Relaxed structures: Nb2Ga3Al3

In Nb2Ga3Al3, one Nb atom in 8 was replaced by Zr, Ta or W. All runs used one cell of 32 atoms, in which the atoms and the lattice relaxed.

Nb2Ga3Al3 (P-4m2), relaxed in r2SCAN (VASP):
{"group": "P-4m2", "cell": {"a": 3.805, "c": 8.579}, "sites": [["Al", "1c", 0.5, 0.5, 0.5], ["Al", "2g", 0, 0.5, 0.253], ["Ga", "1a", 0, 0, 0], ["Ga", "1b", 0.5, 0.5, 0], ["Ga", "1d", 0, 0, 0.5], ["Nb", "2g", 0, 0.5, 0.7504]]}

Nb2Ga3Al3 (P-4m2), relaxed in PBEsol (GPAW):
{"group": "P-4m2", "cell": {"a": 3.805, "c": 8.57}, "sites": [["Al", "1d", 0, 0, 0.5], ["Al", "2g", 0, 0.5, 0.7477], ["Ga", "1a", 0, 0, 0], ["Ga", "1b", 0.5, 0.5, 0], ["Ga", "1c", 0.5, 0.5, 0.5], ["Nb", "2g", 0, 0.5, 0.2495]]}

Nb2Ga3Al3 (P-4m2), relaxed in BEEF-vdW (VASP):
{"group": "P-4m2", "cell": {"a": 3.837, "c": 8.657}, "sites": [["Al", "1d", 0, 0, 0.5], ["Al", "2g", 0, 0.5, 0.7464], ["Ga", "1a", 0, 0, 0], ["Ga", "1b", 0.5, 0.5, 0], ["Ga", "1c", 0.5, 0.5, 0.5], ["Nb", "2g", 0, 0.5, 0.25]]}

Zr substituting for Nb in Nb2Ga3Al3 (P-4m2), 1 in 8, relaxed in r2SCAN (VASP):
32
Lattice="0 7.63 0 -7.6341 0 0 3.8171 3.815 8.6317" pbc="T T T"
Zr 0 1.907 2.144
Nb -3.817 1.907 2.152
Al -5.702 3.839 2.189
Al -1.932 3.839 2.189
Nb -3.817 5.722 2.155
Nb 0 5.722 2.153
Al -5.702 7.606 2.189
Al -1.932 7.606 2.189
Al -3.817 3.816 4.324
Al 0 3.838 4.331
Ga -5.717 5.722 4.323
Ga -1.917 5.722 4.323
Al -3.817 7.629 4.324
Al 0 7.606 4.331
Ga -1.911 9.537 4.325
Ga 1.911 9.537 4.325
Al -3.817 9.537 6.442
Al 0 9.537 6.424
Nb -1.908 3.814 6.475
Nb 1.908 3.814 6.475
Al -3.817 5.722 6.465
Al 0 5.722 6.467
Nb -1.908 7.631 6.475
Nb 1.908 7.631 6.475
Ga -1.897 5.722 8.621
Ga 1.897 5.722 8.621
Ga -3.817 7.643 8.614
Ga 0 7.637 8.626
Ga -1.905 9.537 8.622
Ga 1.905 9.537 8.622
Ga -3.817 11.432 8.614
Ga 0 11.438 8.626

Zr substituting for Nb in Nb2Ga3Al3 (P-4m2), 1 in 8, relaxed in PBEsol (GPAW):
32
Lattice="0 7.6278 0 -7.6328 0 0 3.8164 3.8139 8.6186" pbc="T T T"
Nb -3.816 1.907 2.148
Zr 0 1.907 2.141
Nb 0 5.721 2.149
Al -5.703 3.836 2.178
Al -1.93 3.836 2.178
Nb -3.816 5.721 2.152
Al -5.703 7.606 2.178
Al -1.93 7.606 2.178
Al -3.816 3.814 4.317
Al 0 3.835 4.323
Ga -5.716 5.721 4.318
Ga -1.917 5.721 4.318
Al -3.816 7.628 4.317
Al 0 7.607 4.323
Ga -1.91 9.535 4.317
Ga 1.91 9.535 4.317
Al -3.816 9.535 6.439
Al 0 9.535 6.428
Nb -1.908 3.813 6.467
Nb 1.908 3.813 6.467
Al -3.816 5.721 6.459
Al 0 5.721 6.459
Nb -1.908 7.629 6.467
Nb 1.908 7.629 6.467
Ga -1.897 5.721 8.609
Ga 1.897 5.721 8.609
Ga -3.816 7.64 8.603
Ga 0 7.635 8.613
Ga -1.905 9.535 8.61
Ga 1.905 9.535 8.61
Ga -3.816 11.429 8.603
Ga 0 11.435 8.613

Zr substituting for Nb in Nb2Ga3Al3 (P-4m2), 1 in 8, relaxed in BEEF-vdW (VASP):
32
Lattice="0 7.6928 0 -7.6963 0 0 3.8482 3.8464 8.71" pbc="T T T"
Nb -3.848 1.923 2.175
Zr 0 1.923 2.166
Al -5.749 3.87 2.214
Al -1.947 3.87 2.214
Nb -3.848 5.77 2.179
Nb 0 5.77 2.176
Al -5.749 7.669 2.214
Al -1.947 7.669 2.214
Al -3.848 3.846 4.363
Al 0 3.87 4.37
Ga -5.762 5.77 4.365
Ga -1.935 5.77 4.365
Al -3.848 7.693 4.363
Al 0 7.669 4.37
Ga -1.926 9.616 4.364
Ga 1.926 9.616 4.364
Nb -1.924 3.845 6.53
Nb 1.924 3.845 6.53
Al -3.848 5.77 6.517
Al 0 5.77 6.52
Nb -1.924 7.694 6.53
Nb 1.924 7.694 6.53
Al -3.848 9.616 6.495
Al 0 9.616 6.481
Ga -1.911 5.77 8.699
Ga 1.911 5.77 8.699
Ga -3.848 7.706 8.692
Ga 0 7.701 8.704
Ga -1.921 9.616 8.7
Ga 1.921 9.616 8.7
Ga -3.848 11.526 8.692
Ga 0 11.53 8.704

Ta substituting for Nb in Nb2Ga3Al3 (P-4m2), 1 in 8, relaxed in r2SCAN (VASP):
32
Lattice="0 7.6118 0 -7.6125 0 0 3.8062 3.8059 8.5706" pbc="T T T"
Ga -3.806 0.002 0.001
Ga 0 0.003 0.002
Ga -5.712 1.903 0.002
Ga -1.901 1.903 0.002
Ga -3.806 3.804 0.001
Ga 0 3.803 0.002
Ga -5.711 5.709 0.001
Ga -1.901 5.709 0.001
Nb -3.806 1.903 2.139
Ta 0 1.903 2.139
Nb -3.806 5.709 2.139
Nb 0 5.709 2.14
Al -5.707 3.808 2.169
Al -1.906 3.808 2.169
Al -5.707 7.609 2.169
Al -1.906 7.609 2.169
Ga -1.901 1.903 4.283
Ga 1.901 1.903 4.283
Al -3.806 3.804 4.284
Al 0 3.802 4.283
Ga -1.901 5.709 4.284
Ga 1.901 5.709 4.284
Al -3.806 7.613 4.284
Al 0 7.615 4.283
Nb -1.903 3.806 6.431
Nb 1.903 3.806 6.431
Al -3.806 5.709 6.397
Al 0 5.709 6.4
Nb -1.903 7.612 6.431
Nb 1.903 7.612 6.431
Al -3.806 9.515 6.404
Al 0 9.515 6.41

Ta substituting for Nb in Nb2Ga3Al3 (P-4m2), 1 in 8, relaxed in PBEsol (GPAW):
32
Lattice="0 7.6132 0 -7.6145 0 0 3.8072 3.8066 8.5634" pbc="T T T"
Ga -3.807 0.002 0
Ga 0 0.001 -0.001
Ga -5.712 1.903 -0.001
Ga -1.903 1.903 -0.001
Ga -3.807 3.805 0
Ga 0 3.805 -0.001
Ga -5.712 5.71 0
Ga -1.902 5.71 0
Nb -3.807 1.903 2.136
Ta 0 1.903 2.138
Nb -3.807 5.71 2.137
Nb 0 5.71 2.137
Al -5.707 3.81 2.162
Al -1.907 3.81 2.162
Al -5.707 7.61 2.162
Al -1.907 7.61 2.162
Ga -1.903 1.903 4.282
Ga 1.903 1.903 4.282
Al -3.807 3.806 4.282
Al 0 3.804 4.281
Ga -1.902 5.71 4.282
Ga 1.902 5.71 4.282
Al -3.807 7.614 4.282
Al 0 7.616 4.281
Nb -1.904 3.806 6.426
Nb 1.904 3.806 6.426
Al -3.807 5.71 6.399
Al 0 5.71 6.401
Nb -1.904 7.613 6.426
Nb 1.904 7.613 6.426
Al -3.807 9.517 6.404
Al 0 9.517 6.408

Ta substituting for Nb in Nb2Ga3Al3 (P-4m2), 1 in 8, relaxed in BEEF-vdW (VASP):
32
Lattice="0 7.6747 0 -7.6756 0 0 3.8378 3.8373 8.6497" pbc="T T T"
Ga -3.838 0.002 0
Ga 0 0.003 0.001
Ga -5.759 1.919 0.001
Ga -1.916 1.919 0.001
Ga -3.838 3.835 0
Ga 0 3.834 0.001
Ga -5.759 5.756 0.001
Ga -1.917 5.756 0.001
Nb -3.838 1.919 2.162
Ta 0 1.919 2.163
Al -5.753 3.84 2.194
Al -1.922 3.84 2.194
Nb -3.838 5.756 2.163
Nb 0 5.756 2.163
Al -5.753 7.672 2.194
Al -1.922 7.672 2.194
Ga -1.917 1.919 4.323
Ga 1.917 1.919 4.323
Al -3.838 3.836 4.324
Al 0 3.834 4.323
Ga -1.916 5.756 4.324
Ga 1.916 5.756 4.324
Al -3.838 7.676 4.324
Al 0 7.678 4.323
Nb -1.919 3.837 6.486
Nb 1.919 3.837 6.486
Al -3.838 5.756 6.451
Al 0 5.756 6.455
Nb -1.919 7.675 6.486
Nb 1.919 7.675 6.486
Al -3.838 9.593 6.459
Al 0 9.593 6.464

W substituting for Nb in Nb2Ga3Al3 (P-4m2), 1 in 8, relaxed in r2SCAN (VASP):
32
Lattice="0 7.5891 0 -7.5957 0 0 3.7978 3.7945 8.5563" pbc="T T T"
Ga -3.798 0.005 0.007
Ga -3.798 3.79 0.007
Ga -5.698 5.692 0.008
Ga -1.898 5.692 0.008
Nb -3.798 1.897 2.137
W 0 1.897 2.148
Nb -3.798 5.692 2.135
Nb 0 5.692 2.136
Al -5.706 3.783 2.165
Al -1.889 3.783 2.165
Al -5.706 7.601 2.165
Al -1.889 7.601 2.165
Al -3.798 3.796 4.27
Al 0 3.779 4.276
Ga -1.893 5.692 4.27
Ga 1.893 5.692 4.27
Al -3.798 7.588 4.27
Al 0 7.605 4.276
Ga -5.693 9.486 4.282
Ga -1.903 9.486 4.282
Nb -1.899 3.795 6.421
Nb 1.899 3.795 6.421
Al -3.798 5.692 6.371
Al 0 5.692 6.375
Nb -1.899 7.589 6.421
Nb 1.899 7.589 6.421
Al -3.798 9.486 6.392
Al 0 9.486 6.417
Ga 3.798 3.799 8.555
Ga -1.903 5.692 8.554
Ga 1.903 5.692 8.554
Ga 3.798 7.585 8.555

W substituting for Nb in Nb2Ga3Al3 (P-4m2), 1 in 8, relaxed in PBEsol (GPAW):
32
Lattice="0 7.5915 0 -7.5985 0 0 3.7992 3.7958 8.5488" pbc="T T T"
Ga -3.799 0.005 0.007
Ga -3.799 3.791 0.007
Ga -5.699 5.694 0.008
Ga -1.899 5.694 0.008
Nb -3.799 1.898 2.134
W 0 1.898 2.146
Nb -3.799 5.694 2.132
Nb 0 5.694 2.133
Al -5.707 3.785 2.157
Al -1.891 3.785 2.157
Al -5.707 7.603 2.157
Al -1.891 7.603 2.157
Al -3.799 3.798 4.267
Al 0 3.782 4.273
Ga -1.893 5.694 4.266
Ga 1.893 5.694 4.266
Al -3.799 7.589 4.267
Al 0 7.605 4.273
Ga -5.693 9.489 4.281
Ga -1.905 9.489 4.281
Nb -1.9 3.796 6.417
Nb 1.9 3.796 6.417
Al -3.799 5.694 6.373
Al 0 5.694 6.379
Nb -1.9 7.591 6.417
Nb 1.9 7.591 6.417
Al -3.799 9.489 6.394
Al 0 9.489 6.411
Ga -3.799 3.799 8.545
Ga -1.903 5.694 8.545
Ga 1.903 5.694 8.545
Ga -3.799 7.588 8.545

W substituting for Nb in Nb2Ga3Al3 (P-4m2), 1 in 8, relaxed in BEEF-vdW (VASP):
32
Lattice="0 7.6522 0 -7.6586 0 0 3.8293 3.8261 8.6366" pbc="T T T"
Ga -3.829 0.006 0.008
Ga -3.829 3.82 0.008
Ga -5.744 5.739 0.01
Ga -1.914 5.739 0.01
Nb -3.829 1.913 2.161
W 0 1.913 2.174
Al -5.753 3.814 2.189
Al -1.905 3.814 2.189
Nb -3.829 5.739 2.159
Nb 0 5.739 2.159
Al -5.753 7.665 2.189
Al -1.905 7.665 2.189
Al -3.829 3.828 4.31
Al 0 3.809 4.317
Ga -1.906 5.739 4.308
Ga 1.906 5.739 4.308
Al -3.829 7.65 4.31
Al 0 7.669 4.317
Ga -5.737 9.565 4.325
Ga -1.922 9.565 4.325
Al -3.829 5.739 6.425
Al 0 5.739 6.43
Nb -1.915 3.827 6.478
Nb 1.915 3.827 6.478
Nb -1.915 7.652 6.478
Nb 1.915 7.652 6.478
Al -3.829 9.565 6.45
Al 0 9.565 6.469
Ga -3.829 3.83 8.634
Ga -1.92 5.739 8.633
Ga 1.92 5.739 8.633
Ga -3.829 7.648 8.634
